Relaxed structures: MnCu4ZnAl2

One point defect at a time was put into MnCu4ZnAl2: Al vacancy (next to 8 Cu and 4 Mn); Mn vacancy; Zn-on-Cu antisite. The perfect cell has 32 atoms. Its lattice was held, and the atoms relaxed.

A neutral Al vacancy (next to 8 Cu and 4 Mn) in MnCu4ZnAl2 (P4/mmm), 32-atom cell, spin-polarized, relaxed in PBEsol:
{"group": "I4/mmm", "cell": {"a": 7.844, "c": 13.004}, "sites": [["Al", "2a", 0, 0, 0], ["Al", "4c", 0, 0.5, 0], ["Al", "8f", 0.25, 0.25, 0.25], ["Cu", "16n", 0, 0.245, 0.3785], ["Cu", "16n", 0, 0.2482, 0.1272], ["Mn", "8h", 0.2475, 0.2475, 0], ["Zn", "4d", 0, 0.5, 0.25], ["Zn", "4e", 0, 0, 0.2542]]}

A neutral Mn vacancy in MnCu4ZnAl2 (P4/mmm), 32-atom cell, spin-polarized, relaxed in PBEsol:
{"group": "I4/mmm", "cell": {"a": 7.844, "c": 13.004}, "sites": [["Al", "4d", 0, 0.5, 0.25], ["Al", "4e", 0, 0, 0.2525], ["Al", "8h", 0.2497, 0.2497, 0.5], ["Cu", "16n", 0, 0.2437, 0.1232], ["Cu", "16n", 0, 0.2518, 0.3748], ["Mn", "2b", 0, 0, 0.5], ["Mn", "4c", 0, 0.5, 0], ["Zn", "8f", 0.25, 0.25, 0.25]]}

A neutral Zn-on-Cu antisite in MnCu4ZnAl2 (P4/mmm), 32-atom cell, spin-polarized, relaxed in PBEsol:
32
Lattice="0 7.8436 0 -7.8436 0 0 3.9218 3.9218 6.502" pbc="T T T"
Mn -3.922 3.924 0
Al -5.882 5.883 0.01
Al -1.962 5.883 0.01
Mn -3.922 7.841 0
Cu -3.922 1.961 1.641
Zn 0 1.961 1.614
Cu -5.882 3.909 1.642
Cu -1.962 3.909 1.642
Cu -3.922 5.883 1.642
Cu 0 5.883 1.634
Cu -5.882 7.856 1.642
Cu -1.962 7.856 1.642
Zn -5.876 5.883 3.242
Zn -1.967 5.883 3.242
Al -3.922 3.92 3.253
Al 0 3.951 3.279
Al -3.922 7.845 3.253
Al 0 7.815 3.279
Zn -5.859 9.805 3.282
Zn -1.984 9.805 3.282
Cu -1.963 3.916 4.861
Cu 1.963 3.916 4.861
Cu -3.922 5.883 4.854
Cu 0 5.883 4.851
Cu -1.963 7.85 4.861
Cu 1.963 7.85 4.861
Cu -3.922 9.805 4.887
Cu 0 9.805 4.861
Mn -3.922 3.93 6.495
Al -1.921 5.883 6.458
Al 1.921 5.883 6.458
Mn -3.922 7.836 6.495
